Relaxed structures from a DFT study of Si on O's site in Y3Al5O12 (Ia-3d)

They can include metastable forms and reference structures, such as a clean host or a free molecule. Learned potentials proposed many of the starting structures, and made any amorphous part.

A periodic cell (Al20O47SiY12, charge -2), relaxed in r2SCAN:
80
Lattice="6.0052 6.0052 -6.0052 6.0052 6.0052 6.0052 6.0052 -6.0052 -6.0052" pbc="T T T"
Al 11.997 -0.006 -11.984
O 11.637 0.638 -10.236
Al 9.028 -2.98 -8.989
Al 10.496 0.044 -9.036
Al 9.036 2.967 -8.979
Al 15.002 2.999 -8.989
O 13.226 2.418 -8.678
O 9.348 1.225 -8.424
Al 12.027 3.01 -7.537
O 8.393 3.341 -7.193
O 7.742 -0.36 -6.635
O 11.211 1.834 -6.546
O 6.617 -4.238 -6.402
O 12.648 4.215 -6.39
Al 11.842 -0.048 -6.18
Al 8.924 -1.519 -6.038
Y 8.971 1.486 -5.99
Al 8.989 4.488 -6.004
Y 15.044 4.511 -6.031
O 6.568 1.777 -5.624
O 10.133 -0.404 -5.472
O 7.805 5.646 -5.414
O 13.804 6.392 -5.414
O 8.375 -2.643 -4.805
O 14.781 2.812 -4.771
O 9.525 3.362 -4.777
Y 6.004 -3.001 -4.536
Al 5.972 2.983 -4.486
Y 11.772 3.237 -4.536
Si 12.827 0.876 -4.389
O 6.411 -0.602 -4.235
O 11.646 5.521 -4.206
O 8.648 1.212 -3.61
O 15.372 4.849 -3.555
O 9.376 7.233 -3.623
O 7.21 3.59 -3.376
O 13.205 8.408 -3.361
O 4.834 2.36 -3.305
Y 7.522 5.974 -3.053
Y 4.548 -0.014 -3.023
Al 7.55 -0.021 -3.012
Y 10.622 0.043 -3.036
Al 8.982 3 -2.969
Al 10.487 6.039 -2.973
Y 13.509 6.003 -3.003
O 4.84 -2.398 -2.68
O 10.714 2.448 -2.585
O 13.22 3.647 -2.649
O 9.403 4.765 -2.473
O 8.665 -1.225 -2.409
O 2.811 1.146 -2.172
O 5.599 5.356 -1.868
O 6.408 0.574 -1.792
O 11.622 6.617 -1.771
Y 6.024 2.955 -1.514
Al 12.015 2.976 -1.539
Y 11.941 8.975 -1.48
O 8.371 2.647 -1.202
O 3.592 3.384 -1.212
O 9.568 8.605 -1.211
O 7.904 6.322 -0.959
O 10.243 0.397 -0.595
O 4.265 -0.451 -0.549
O 11.42 4.199 -0.379
Al 6.033 0.01 -0.013
Y 3.059 1.499 0.034
Al 9.017 1.518 -0.012
Al 11.965 5.987 -0.01
Y 8.888 4.56 0.086
Al 8.848 7.473 0.088
O 6.576 4.139 0.281
O 5.397 1.774 0.351
O 11.389 10.226 0.432
O 10.196 6.34 0.613
O 9.598 2.631 1.217
Al 5.999 3 1.495
O 4.778 3.581 2.62
O 8.747 4.695 2.565
Al 7.657 5.866 3.329
O 6.372 5.258 4.362

A periodic cell (Al20O47SiY12), relaxed in r2SCAN:
80
Lattice="6.0052 6.0052 -6.0052 6.0052 6.0052 6.0052 6.0052 -6.0052 -6.0052" pbc="T T T"
Al 11.992 -0.006 -11.991
O 11.625 0.609 -10.25
Al 10.477 -0.034 -9.079
Al 9.054 2.957 -9.009
O 13.259 2.439 -8.667
O 9.361 1.179 -8.46
Al 12.045 3.042 -7.544
O 8.414 3.356 -7.221
O 7.803 -0.352 -6.62
O 11.259 1.889 -6.501
O 6.613 -4.242 -6.406
O 12.672 4.244 -6.385
Al 11.966 0.023 -6.178
Al 9.012 -1.477 -6.002
Al 6.018 -0.023 -6.011
Y 8.994 1.497 -6.006
Al 8.98 4.505 -6.014
Y 15.021 4.52 -6.019
O 6.594 1.783 -5.627
O 10.243 -0.349 -5.42
O 7.8 5.658 -5.418
O 13.812 6.385 -5.408
O 8.42 -2.611 -4.797
O 9.482 3.389 -4.765
O 14.243 2.309 -4.725
Y 6.024 -3 -4.545
Al 5.977 2.99 -4.503
Y 11.678 3.306 -4.546
Si 12.901 1.078 -4.291
O 6.426 -0.6 -4.23
O 11.631 5.54 -4.205
O 15.35 4.728 -3.666
O 8.661 1.224 -3.616
O 9.381 7.259 -3.588
O 4.741 2.389 -3.401
O 7.18 3.6 -3.363
O 13.23 8.407 -3.381
Y 7.509 6.008 -3.055
Al 9.024 -2.958 -3.012
Y 4.569 -0.028 -3.026
Al 7.56 0 -3.01
Y 10.626 0.107 -3.03
Al 8.942 3.011 -2.959
Y 13.503 5.999 -2.993
Al 10.488 6.053 -2.959
Al 2.98 2.971 -2.93
O 4.846 -2.4 -2.69
O 13.216 3.647 -2.66
O 10.674 2.485 -2.568
O 8.704 -1.185 -2.394
O 9.37 4.803 -2.428
O 2.827 1.159 -2.167
O 5.602 5.389 -1.863
O 6.401 0.607 -1.806
O 11.636 6.62 -1.762
Y 5.975 3.005 -1.518
Al 12.014 2.974 -1.544
Y 12.002 8.988 -1.497
O 8.342 2.643 -1.198
O 3.608 3.409 -1.21
O 9.616 8.666 -1.178
O 7.847 6.365 -0.851
O 10.217 0.365 -0.616
O 4.273 -0.447 -0.549
O 11.44 4.209 -0.381
Al 9.024 7.43 -0.09
Al 6.04 0.046 -0.023
Al 9.01 1.512 -0.022
Y 8.951 4.503 0.035
Y 3.073 1.516 0.061
O 5.409 1.804 0.344
O 6.597 4.21 0.305
O 11.37 10.219 0.407
O 10.221 6.332 0.59
O 9.621 2.629 1.192
Al 6.023 3.023 1.487
O 8.748 4.71 2.526
O 4.809 3.615 2.625
Al 7.698 5.849 3.371
O 6.367 5.268 4.331

A periodic cell (Al20O47SiY12, charge +2), relaxed in r2SCAN:
80
Lattice="6.0052 6.0052 -6.0052 6.0052 6.0052 6.0052 6.0052 -6.0052 -6.0052" pbc="T T T"
Al 11.994 -0.012 -11.99
O 11.673 0.627 -10.278
Al 10.512 0.015 -9.106
O 9.417 1.214 -8.418
O 13.079 2.265 -8.383
Al 11.932 3.349 -7.536
O 8.425 3.339 -7.223
Al 12.416 0.872 -6.915
O 7.848 -0.381 -6.536
O 11.248 2.143 -6.452
O 6.622 -4.24 -6.376
O 12.653 4.357 -6.33
Al 6.048 -0.021 -5.957
Y 9.008 1.492 -5.975
Al 9.03 4.474 -6.031
Al 8.994 -1.551 -5.892
Y 14.978 4.507 -5.925
O 6.633 1.774 -5.595
O 7.805 5.596 -5.452
O 13.774 6.425 -5.332
O 10.235 -0.452 -5.157
O 14.327 2.557 -4.801
O 9.573 3.368 -4.761
O 8.359 -2.707 -4.702
Y 5.999 -3.045 -4.499
Al 5.982 2.963 -4.469
Y 11.919 3.204 -4.485
O 6.381 -0.627 -4.199
O 11.634 5.445 -4.188
O 8.637 1.185 -3.565
O 15.37 4.772 -3.602
O 9.353 7.179 -3.56
O 4.742 2.405 -3.335
O 7.215 3.534 -3.34
O 13.219 8.353 -3.303
Y 7.608 5.774 -3.245
Y 4.448 0.036 -3.038
Al 7.469 0.005 -2.984
Al 9.014 2.929 -2.982
Al 14.962 2.99 -2.983
Al 10.518 5.997 -2.931
Y 13.528 6.011 -2.94
Al 8.998 8.949 -2.925
Y 10.397 -0.059 -2.771
O 4.756 -2.259 -2.728
O 10.858 2.28 -2.664
O 13.204 3.635 -2.636
O 8.537 -1.272 -2.351
O 2.53 1.198 -2.405
O 9.467 4.673 -2.429
O 5.745 5.529 -1.933
O 6.343 0.654 -1.785
O 11.649 6.588 -1.721
Y 5.98 3.004 -1.478
Al 12.027 2.963 -1.503
Y 12.02 9.001 -1.429
O 8.404 2.633 -1.188
O 3.596 3.38 -1.162
O 9.669 8.706 -1.162
O 8.131 6.397 -0.905
O 4.233 -0.395 -0.608
O 10.182 0.352 -0.539
O 11.425 4.182 -0.357
Al 6.006 0.069 0.021
Y 2.981 1.474 -0.007
Al 8.98 1.511 0.046
Y 9.12 4.495 -0.045
Al 9.135 7.523 0.008
O 5.346 1.774 0.377
O 6.56 4.119 0.507
O 11.4 10.216 0.451
O 10.276 6.37 0.662
Si 5.977 5.657 0.957
O 9.617 2.641 1.227
Al 5.956 2.849 1.607
O 8.588 4.785 2.374
O 4.761 3.539 2.694
Al 8.997 3.003 2.992
Al 7.427 5.905 3.075
O 6.329 5.352 4.319

A periodic cell (Al20O47SiY12, charge +4), relaxed in r2SCAN:
80
Lattice="6.0052 6.0052 -6.0052 6.0052 6.0052 6.0052 6.0052 -6.0052 -6.0052" pbc="T T T"
O 11.65 0.612 -10.216
Al 10.474 0.012 -9.043
O 13.196 2.418 -8.649
O 9.359 1.229 -8.395
Al 11.968 3.013 -7.526
O 8.437 3.557 -7.167
O 7.801 -0.345 -6.644
O 6.611 -4.215 -6.353
O 12.538 4.265 -6.414
O 11.453 1.77 -6.337
Al 11.959 -0.041 -6.167
Al 9.012 -1.466 -6.032
Y 8.977 1.494 -6.009
Y 14.989 4.509 -6.032
O 6.587 1.792 -5.671
Al 9.2 4.488 -5.713
O 7.808 5.622 -5.702
O 10.257 -0.337 -5.401
O 13.784 6.388 -5.413
O 8.398 -2.561 -4.784
O 14.364 2.61 -4.799
O 9.691 3.25 -4.704
Al 5.996 3.047 -4.56
Y 5.998 -2.955 -4.517
Y 12.013 3.093 -4.518
O 6.369 -0.595 -4.256
O 11.51 5.414 -4.329
O 15.355 4.82 -3.665
O 8.615 1.193 -3.625
O 9.318 7.212 -3.643
O 4.746 2.433 -3.421
O 7.227 3.64 -3.438
O 13.227 8.452 -3.345
Y 4.561 0.113 -3.169
Al 8.96 -2.975 -3.003
Al 7.483 -0.007 -3.014
Y 10.42 -0.024 -3.015
Al 8.999 2.943 -2.982
Al 14.989 3.088 -3.04
Y 7.473 6.036 -2.951
Al 10.473 6.013 -3.026
Y 13.487 6.027 -3.037
Al 15.034 8.939 -3.05
O 4.734 -2.387 -2.667
O 10.843 2.307 -2.655
O 13.21 3.646 -2.663
O 8.617 -1.199 -2.374
O 9.361 4.775 -2.439
O 6.324 0.625 -1.83
O 5.584 5.366 -1.842
O 11.62 6.6 -1.832
Al 2.214 -0.69 -1.583
Y 5.998 3.003 -1.546
Al 12.024 2.982 -1.517
Y 11.885 8.898 -1.533
O 8.382 2.617 -1.25
O 3.564 3.354 -1.243
O 9.579 8.63 -1.238
O 4.003 -0.356 -0.801
O 10.219 0.38 -0.626
O 7.759 6.357 -0.638
O 11.4 4.22 -0.413
Al 6.048 0.052 -0.051
Y 9.044 4.496 -0.129
Al 8.992 1.512 -0.017
Al 12.02 5.99 -0.047
Al 8.969 7.505 -0.034
Al 11.915 0.084 0.06
Y 3.038 1.626 0.108
O 5.395 1.799 0.347
O 11.435 10.268 0.261
O 6.603 4.258 0.365
O 10.191 6.367 0.566
O 9.564 2.686 1.188
Al 6.005 3.028 1.491
O 8.507 4.947 2.544
Si 7.319 6.254 2.506
O 4.757 3.606 2.617
O 8.424 7.116 3.536
O 6.496 5.509 3.937

A periodic cell (Al20O47SiY12, charge -1, atomic moments summing to 0.6 μB), relaxed in r2SCAN:
80
Lattice="6.0052 6.0052 -6.0052 6.0052 6.0052 6.0052 6.0052 -6.0052 -6.0052" pbc="T T T"
Al 11.989 -0.011 -11.976
O 11.633 0.627 -10.245
Al 10.484 0.006 -9.069
Al 8.998 -3.008 -8.989
Al 9.048 2.953 -8.982
O 13.244 2.432 -8.68
O 9.356 1.197 -8.434
Al 12.039 3.026 -7.546
O 8.41 3.338 -7.189
O 7.766 -0.36 -6.628
O 11.264 1.84 -6.533
O 6.611 -4.241 -6.401
O 12.643 4.231 -6.394
Al 11.89 0.007 -6.233
Al 8.97 -1.501 -6.032
Y 8.982 1.488 -5.985
Al 9.004 4.49 -5.996
Y 15.019 4.498 -6.007
O 6.582 1.773 -5.626
O 10.189 -0.375 -5.471
O 7.808 5.642 -5.413
O 13.8 6.384 -5.41
O 8.402 -2.625 -4.805
O 14.489 2.672 -4.781
O 9.55 3.367 -4.769
Y 6.01 -3 -4.535
Al 5.982 2.98 -4.494
Y 11.792 3.233 -4.533
Si 12.817 0.822 -4.33
O 6.408 -0.601 -4.23
O 11.638 5.504 -4.207
O 8.65 1.214 -3.605
O 15.358 4.797 -3.616
O 9.383 7.24 -3.613
O 4.783 2.376 -3.361
O 7.206 3.584 -3.376
O 13.212 8.408 -3.367
Y 7.521 5.981 -3.066
Al 9.009 -2.988 -3
Y 4.556 -0.018 -3.021
Al 7.542 -0.012 -3.008
Y 10.58 0.054 -2.978
Al 8.979 3.006 -2.961
Al 10.487 6.033 -2.972
Y 13.502 6.003 -2.997
O 4.843 -2.406 -2.681
O 10.713 2.446 -2.578
O 13.21 3.635 -2.645
O 9.387 4.776 -2.452
O 8.663 -1.213 -2.393
O 2.808 1.161 -2.176
O 5.602 5.357 -1.891
O 6.396 0.596 -1.798
O 11.627 6.611 -1.77
Y 5.997 2.974 -1.521
Al 12.007 2.983 -1.525
Y 11.967 8.976 -1.484
O 8.361 2.649 -1.196
O 3.601 3.394 -1.224
O 9.605 8.634 -1.205
O 7.875 6.365 -0.938
O 4.261 -0.435 -0.557
O 10.225 0.379 -0.595
O 11.418 4.206 -0.372
Al 6.028 0.021 -0.015
Y 3.062 1.51 0.043
Al 9.007 1.514 -0.01
Al 11.986 5.982 -0.008
Al 8.936 7.465 -0.006
Y 8.891 4.54 0.086
O 6.576 4.18 0.29
O 5.402 1.789 0.352
O 11.37 10.214 0.43
O 10.199 6.343 0.601
O 9.601 2.63 1.213
Al 6.004 3.015 1.494
O 4.789 3.603 2.625
O 8.752 4.689 2.576
Al 7.69 5.84 3.395
O 6.366 5.255 4.372

A periodic cell (Al20O47SiY12, charge +1, atomic moments summing to 0.6 μB), relaxed in r2SCAN:
80
Lattice="6.0052 6.0052 -6.0052 6.0052 6.0052 6.0052 6.0052 -6.0052 -6.0052" pbc="T T T"
Al 11.989 -0.003 -11.989
O 11.625 0.61 -10.251
Al 10.47 -0.025 -9.086
Al 9.051 2.964 -9.016
O 13.255 2.422 -8.66
O 9.353 1.184 -8.456
Al 12.04 3.042 -7.55
O 8.407 3.383 -7.229
O 7.797 -0.36 -6.631
O 11.25 1.887 -6.498
O 6.61 -4.246 -6.413
O 12.677 4.233 -6.382
Al 11.901 0.051 -6.202
Al 9.004 -1.475 -5.995
Al 6.02 -0.026 -6.017
Y 8.964 1.51 -6.012
Al 8.982 4.512 -6.006
Y 15.023 4.524 -6.007
O 6.598 1.787 -5.631
O 10.228 -0.329 -5.408
O 7.797 5.662 -5.417
O 13.807 6.38 -5.399
O 8.418 -2.612 -4.789
O 9.485 3.389 -4.763
O 14.277 2.278 -4.729
Y 11.67 3.31 -4.566
Y 6.022 -3.006 -4.548
Al 5.986 2.995 -4.499
Si 13.002 1.074 -4.325
O 6.422 -0.606 -4.237
O 11.625 5.516 -4.21
O 15.343 4.727 -3.661
O 8.65 1.218 -3.61
O 9.379 7.251 -3.576
O 4.751 2.394 -3.391
O 7.187 3.604 -3.357
O 13.228 8.416 -3.381
Y 7.505 6.003 -3.053
Al 9.016 -2.967 -3.013
Y 4.575 -0.025 -3.028
Al 7.537 0.002 -3.011
Y 10.552 0.036 -3.009
Al 8.95 2.997 -2.965
Al 10.491 6.043 -2.962
Y 13.498 6.007 -3
Al 3.005 2.977 -2.912
O 4.84 -2.393 -2.692
O 13.211 3.59 -2.696
O 10.732 2.418 -2.626
O 8.689 -1.185 -2.4
O 9.375 4.792 -2.412
O 2.829 1.165 -2.154
O 5.596 5.399 -1.867
O 6.396 0.61 -1.8
O 11.635 6.623 -1.767
Y 5.982 3.016 -1.512
Al 12.014 2.972 -1.541
Y 12.006 8.993 -1.5
O 8.364 2.639 -1.2
O 3.616 3.417 -1.198
O 9.625 8.68 -1.19
O 7.818 6.379 -0.753
O 10.206 0.358 -0.619
O 4.277 -0.443 -0.543
O 11.432 4.203 -0.397
Al 9.076 7.436 -0.115
Al 6.04 0.053 -0.022
Al 9.005 1.504 -0.012
Y 8.979 4.486 0.022
Y 3.08 1.519 0.074
O 6.584 4.272 0.337
O 5.423 1.819 0.352
O 11.375 10.22 0.404
O 10.236 6.327 0.58
O 9.621 2.628 1.193
Al 6.023 3.044 1.493
O 8.739 4.726 2.499
O 4.8 3.632 2.624
Al 7.721 5.841 3.408
O 6.345 5.297 4.309

A periodic cell (Al20O47SiY12, charge +3, atomic moments summing to 0.6 μB), relaxed in r2SCAN:
80
Lattice="6.0052 6.0052 -6.0052 6.0052 6.0052 6.0052 6.0052 -6.0052 -6.0052" pbc="T T T"
O 11.643 0.608 -10.244
Al 10.473 0.026 -9.058
O 13.193 2.42 -8.676
O 9.372 1.251 -8.393
Al 11.993 3.014 -7.53
O 8.451 3.59 -7.203
O 7.81 -0.338 -6.633
O 6.601 -4.238 -6.365
O 12.567 4.261 -6.414
O 11.468 1.779 -6.338
Al 11.97 -0.034 -6.208
Al 9.018 -1.466 -6.023
Y 8.984 1.509 -6
Y 14.97 4.528 -6.038
Al 9.228 4.512 -5.835
O 6.608 1.797 -5.662
O 7.839 5.622 -5.727
O 10.273 -0.336 -5.422
O 13.758 6.406 -5.393
O 8.395 -2.575 -4.797
O 14.35 2.635 -4.772
O 9.678 3.308 -4.743
Y 5.992 -2.977 -4.533
Al 5.974 2.998 -4.517
Y 11.993 3.135 -4.508
O 11.563 5.424 -4.287
O 6.384 -0.599 -4.243
O 9.322 7.205 -3.653
O 8.653 1.199 -3.646
O 15.335 4.839 -3.642
O 4.727 2.391 -3.374
O 7.219 3.611 -3.424
O 13.212 8.45 -3.313
Y 4.574 0.05 -3.097
Al 8.96 -2.977 -3.01
Al 7.528 -0.001 -3.025
Y 10.527 -0.022 -3.013
Al 9.003 2.947 -3.003
Al 14.999 3.122 -3.017
Y 7.479 6.005 -3.017
Al 10.479 6.015 -3.024
Y 13.481 6.055 -3.029
Al 15.017 8.972 -3.033
O 4.748 -2.379 -2.659
O 10.836 2.33 -2.669
O 13.218 3.636 -2.648
O 9.373 4.765 -2.455
O 8.652 -1.2 -2.391
O 5.582 5.36 -1.868
O 6.375 0.635 -1.836
O 11.616 6.597 -1.82
Al 1.926 -0.688 -1.671
Y 6.011 2.997 -1.529
Al 12.027 2.963 -1.52
Y 11.822 8.931 -1.488
O 8.383 2.633 -1.253
O 3.566 3.359 -1.237
O 9.544 8.62 -1.218
O 7.769 6.363 -0.77
O 4.179 -0.307 -0.709
O 10.157 0.402 -0.593
O 11.413 4.209 -0.415
Y 9.06 4.511 -0.157
Al 11.859 0.019 0.016
Al 6.023 0.057 -0.05
Al 8.956 1.533 0.001
Al 12.029 5.99 -0.037
Al 8.951 7.474 0.002
Y 3.043 1.599 0.083
O 5.416 1.83 0.355
O 6.625 4.279 0.365
O 11.325 10.218 0.4
O 10.24 6.363 0.55
O 9.542 2.714 1.196
Al 6.022 3.047 1.507
Si 7.628 6.405 2.124
O 4.747 3.586 2.603
O 8.459 4.881 2.603
O 8.41 7.053 3.567
O 6.212 5.295 4.285

A periodic cell (Al20O47SiY12, charge +6), relaxed in r2SCAN:
80
Lattice="6.0052 6.0052 -6.0052 6.0052 6.0052 6.0052 6.0052 -6.0052 -6.0052" pbc="T T T"
O 11.69 0.539 -10.284
Al 10.488 -0.064 -9.143
Al 9.247 2.819 -9.009
Al 9.172 -2.832 -8.775
O 13.192 2.368 -8.681
O 9.344 1.118 -8.498
Al 12.058 3.014 -7.506
O 8.743 3.415 -7.304
O 7.81 -0.363 -6.607
O 6.632 -4.217 -6.38
O 11.43 1.781 -6.359
O 12.692 4.222 -6.353
Al 11.897 -0.041 -6.271
O 7.705 5.453 -6.28
Y 14.98 4.638 -6.096
Al 6.022 -0.057 -5.988
Y 8.947 1.521 -5.992
Al 9.224 4.547 -6.035
Al 9.032 -1.433 -5.928
O 6.588 1.791 -5.686
O 10.266 -0.276 -5.341
O 13.828 6.445 -5.329
O 8.37 -2.589 -4.787
O 9.603 3.428 -4.787
Al 6.024 3.084 -4.587
Y 6.05 -2.956 -4.534
Y 11.855 3.179 -4.537
O 6.371 -0.568 -4.225
O 11.664 5.414 -4.242
O 8.602 1.266 -3.66
O 15.36 4.705 -3.747
O 9.332 7.182 -3.65
O 7.228 3.694 -3.458
O 4.784 2.502 -3.433
Al 10.47 5.945 -3.079
Al 8.851 -2.952 -3.041
Y 10.352 0.025 -3.026
Y 4.637 0.07 -2.982
Al 7.485 0.07 -3.016
Al 8.979 3.021 -3.034
Y 13.503 5.867 -2.963
Y 7.489 5.994 -2.96
O 4.854 -2.374 -2.676
O 10.833 2.356 -2.705
O 13.293 3.581 -2.685
O 8.569 -1.165 -2.388
O 9.381 4.755 -2.427
O 2.776 1.421 -2.314
O 5.538 5.332 -1.896
O 6.416 0.691 -1.762
O 11.604 6.464 -1.823
Y 6.077 3.024 -1.478
Al 12.031 2.977 -1.537
Y 11.423 8.563 -1.428
O 8.402 2.651 -1.25
O 3.712 3.455 -1.094
O 9.264 8.625 -1.032
O 7.699 6.222 -0.788
O 10.23 0.426 -0.659
O 4.332 -0.247 -0.562
O 11.42 4.199 -0.399
Y 9.08 4.49 -0.128
Al 6.071 0.126 0.044
Al 11.94 0.104 0.002
Y 3.049 1.573 0.032
Al 8.996 1.556 -0.009
Al 8.766 7.329 0.01
O 11.439 10.242 0.101
O 5.504 1.895 0.491
O 6.57 4.387 0.456
O 10.159 6.404 0.564
O 9.549 2.705 1.227
O 7.627 7.554 1.415
Al 5.947 3.204 1.597
O 8.606 5.171 2.582
O 4.636 3.624 2.746
Si 7.796 6.616 2.713
O 7.139 3.009 2.98
O 6.505 5.937 3.455
Al 7.552 4.533 4

A periodic cell (Al20O47SiY12, charge +5, atomic moments summing to 0.5 μB), relaxed in r2SCAN:
80
Lattice="6.0052 6.0052 -6.0052 6.0052 6.0052 6.0052 6.0052 -6.0052 -6.0052" pbc="T T T"
Al 11.942 0.041 -11.788
O 11.57 0.632 -10.133
Al 10.473 -0.088 -8.974
Al 9.235 2.704 -9.012
O 13.212 2.398 -8.632
O 9.288 1.085 -8.352
Al 12.032 2.996 -7.483
O 8.445 3.631 -7.384
O 7.779 -0.406 -6.587
O 6.566 -4.301 -6.385
O 11.367 1.789 -6.364
O 12.652 4.205 -6.334
Al 11.933 -0.021 -6.076
Al 6.026 -0.077 -5.967
Y 8.956 1.469 -5.951
Y 14.976 4.533 -6.018
Al 9.02 4.576 -5.969
Al 12.034 6.04 -5.963
Al 9.013 -1.486 -5.945
O 6.631 1.769 -5.618
O 7.739 5.645 -5.421
O 10.209 -0.328 -5.341
O 13.818 6.389 -5.309
O 8.391 -2.619 -4.756
O 9.535 3.371 -4.819
Y 6.051 -2.979 -4.516
Al 6.02 3.005 -4.484
Y 11.794 3.107 -4.52
O 6.359 -0.615 -4.168
O 11.61 5.378 -4.218
O 12.324 0.704 -4.09
O 15.376 4.706 -3.65
O 8.626 1.214 -3.609
O 9.369 7.244 -3.57
O 4.787 2.388 -3.344
O 7.207 3.622 -3.35
Al 8.941 -2.967 -3
Al 7.51 0.004 -2.977
Y 10.441 0.058 -2.962
Al 8.955 3.003 -2.985
Y 7.48 6.009 -2.964
Al 10.472 5.988 -3.025
Y 4.606 0.011 -2.909
Y 13.459 5.8 -2.949
Al 3.106 3.085 -2.848
O 13.225 3.54 -2.678
O 4.776 -2.422 -2.632
O 10.737 2.406 -2.624
O 8.633 -1.197 -2.356
O 9.351 4.789 -2.4
O 2.589 1.301 -2.338
O 5.598 5.356 -1.779
O 11.642 6.558 -1.816
O 6.404 0.609 -1.74
Al 11.997 2.945 -1.506
Y 6.049 2.998 -1.462
Y 11.696 8.698 -1.408
O 8.395 2.609 -1.2
O 9.509 8.659 -1.186
O 3.64 3.393 -1.139
O 4.235 -0.324 -0.585
O 10.246 0.332 -0.591
O 7.744 6.325 -0.603
O 11.43 4.179 -0.377
Y 9.054 4.472 -0.105
Al 9.026 7.394 -0.133
Al 9.009 1.496 0.017
Y 3.008 1.522 0.088
O 11.429 10.21 0.303
O 5.423 1.794 0.444
O 6.57 4.279 0.4
O 10.269 6.359 0.514
O 9.6 2.656 1.237
O 8.352 8.186 1.333
Al 5.933 3.081 1.499
O 8.485 5.345 2.203
Si 7.863 6.905 2.279
O 7.277 2.848 2.699
O 4.784 3.659 2.717
Al 7.476 4.514 3.408

A periodic cell (Al20O47SiY12, charge +6), relaxed in r2SCAN:
80
Lattice="6.0052 6.0052 -6.0052 6.0052 6.0052 6.0052 6.0052 -6.0052 -6.0052" pbc="T T T"
O 11.597 0.629 -10.278
Al 10.45 0.022 -9.084
Al 14.96 2.954 -9.004
O 13.224 2.322 -8.699
O 9.397 1.263 -8.381
Al 12.033 2.959 -7.568
O 8.282 3.704 -7.308
O 7.799 -0.374 -6.67
O 12.622 4.239 -6.499
O 11.508 1.739 -6.328
Al 8.983 -1.527 -6.069
Y 9.013 1.469 -6.057
Y 14.964 4.502 -6.077
Al 6.036 0.019 -5.997
Al 17.87 5.999 -5.963
Al 9.023 4.559 -5.912
O 6.657 1.797 -5.656
O 10.258 -0.375 -5.467
O 7.743 5.746 -5.543
O 13.792 6.398 -5.484
O 8.427 -2.667 -4.811
O 9.591 3.326 -4.829
O 14.304 2.587 -4.749
Y 11.984 3.204 -4.665
Al 6.005 3.039 -4.568
Y 6.03 -2.963 -4.548
O 11.717 5.418 -4.312
O 6.403 -0.577 -4.241
O 15.279 4.838 -3.655
O 8.686 1.189 -3.622
O 9.38 7.055 -3.582
O 4.765 2.447 -3.43
O 7.232 3.695 -3.443
O 13.25 8.454 -3.358
Y 4.588 0.085 -3.166
Y 10.396 -0.228 -3.133
Al 8.843 2.938 -3.122
Al 15.074 3.12 -3.072
Al 10.591 5.918 -3.057
Y 7.42 6.061 -3.11
Y 13.529 6.185 -3.109
Al 7.505 0.002 -3.01
O 11.334 1.866 -2.872
O 4.817 -2.449 -2.681
O 13.134 3.282 -2.52
O 10.038 4.298 -2.478
O 8.592 -1.259 -2.434
O 2.404 1.056 -2.289
Si 12.821 1.524 -2.104
O 6.365 0.677 -1.852
O 5.581 5.342 -1.934
O 11.66 6.553 -1.822
Al 11.464 3.428 -1.678
Y 6.003 2.996 -1.536
Y 11.833 8.794 -1.511
O 8.456 2.677 -1.308
O 3.588 3.32 -1.274
O 9.544 8.604 -1.233
O 4.201 -0.367 -0.663
O 10.191 0.323 -0.705
O 7.774 6.304 -0.695
O 12.421 1.856 -0.549
Al 5.944 5.924 -0.293
O 11.337 4.311 -0.232
Al 6.048 0.034 -0.107
Al 9.004 1.488 -0.106
Al 8.93 7.491 -0.009
Y 3.2 1.527 0.115
Y 8.975 4.517 0.1
O 11.412 10.221 0.25
O 5.441 1.809 0.352
O 6.572 4.298 0.383
O 10.207 6.437 0.587
O 9.629 2.566 1.134
Al 6.031 3.028 1.489
O 8.769 4.735 2.339
O 4.768 3.537 2.627
Al 9.127 2.932 2.864
Al 7.996 5.212 3.783
O 6.376 5.784 4.012

A periodic cell (Al20O47SiY12, charge +4), relaxed in r2SCAN:
80
Lattice="6.0052 6.0052 -6.0052 6.0052 6.0052 6.0052 6.0052 -6.0052 -6.0052" pbc="T T T"
O 11.614 0.636 -10.228
Al 9.242 -2.733 -8.951
Al 10.476 0.085 -9.033
O 13.235 2.394 -8.644
O 9.38 1.307 -8.366
Al 12.053 3.011 -7.505
O 8.369 3.71 -7.323
O 7.817 -0.361 -6.689
O 6.583 -4.257 -6.372
O 12.641 4.241 -6.354
O 11.424 1.821 -6.306
Al 11.948 -0.014 -6.195
Al 9.017 -1.458 -5.988
Y 8.956 1.508 -6.004
Y 14.973 4.565 -6.04
Al 17.942 6.014 -5.96
Al 9.015 4.595 -5.919
O 6.643 1.819 -5.653
O 10.254 -0.297 -5.383
O 7.756 5.679 -5.414
O 13.771 6.428 -5.394
O 8.403 -2.586 -4.786
O 9.501 3.38 -4.798
Y 11.667 3.289 -4.566
Y 6.047 -2.987 -4.523
Al 6.024 3.012 -4.491
O 6.412 -0.589 -4.254
O 11.63 5.455 -4.184
O 8.636 1.227 -3.623
O 15.282 4.901 -3.617
O 9.356 7.242 -3.602
Si 13.469 1.507 -3.496
O 7.208 3.627 -3.354
O 4.79 2.424 -3.33
O 13.228 8.505 -3.334
Al 3.121 -3.026 -3.103
Y 4.596 -0.007 -3.09
Y 13.469 6.251 -3.058
Al 8.975 -2.975 -3.006
Al 7.52 0.015 -3.013
Y 10.498 -0.004 -2.999
Al 8.938 2.997 -2.968
Y 7.485 6.012 -3.034
Al 10.472 6.038 -2.969
O 10.734 2.411 -2.657
O 13.276 3.113 -2.728
O 4.834 -2.384 -2.633
O 8.644 -1.188 -2.383
O 9.357 4.802 -2.405
O 2.508 0.883 -2.333
O 5.572 5.394 -1.852
O 6.372 0.62 -1.809
O 11.625 6.657 -1.792
Al 11.94 2.919 -1.482
Y 6.059 2.995 -1.468
Y 11.824 8.958 -1.458
O 8.368 2.655 -1.203
O 3.599 3.383 -1.197
O 9.542 8.668 -1.173
O 4.234 -0.332 -0.556
O 10.179 0.363 -0.621
O 7.741 6.388 -0.576
O 11.455 4.225 -0.434
Al 9.039 7.441 -0.05
Al 6.016 0.077 -0.028
Al 8.996 1.515 -0.023
Y 9.014 4.504 -0.018
Al 12.042 5.989 -0.036
Y 3.026 1.546 0.105
O 5.418 1.834 0.39
O 6.561 4.317 0.4
O 11.325 10.216 0.428
O 10.266 6.359 0.567
O 9.666 2.611 1.171
O 8.477 8.364 1.404
Al 5.986 3.072 1.52
O 8.735 4.724 2.308
O 4.743 3.621 2.639
Al 7.838 5.168 3.718
O 6.228 5.304 4.257
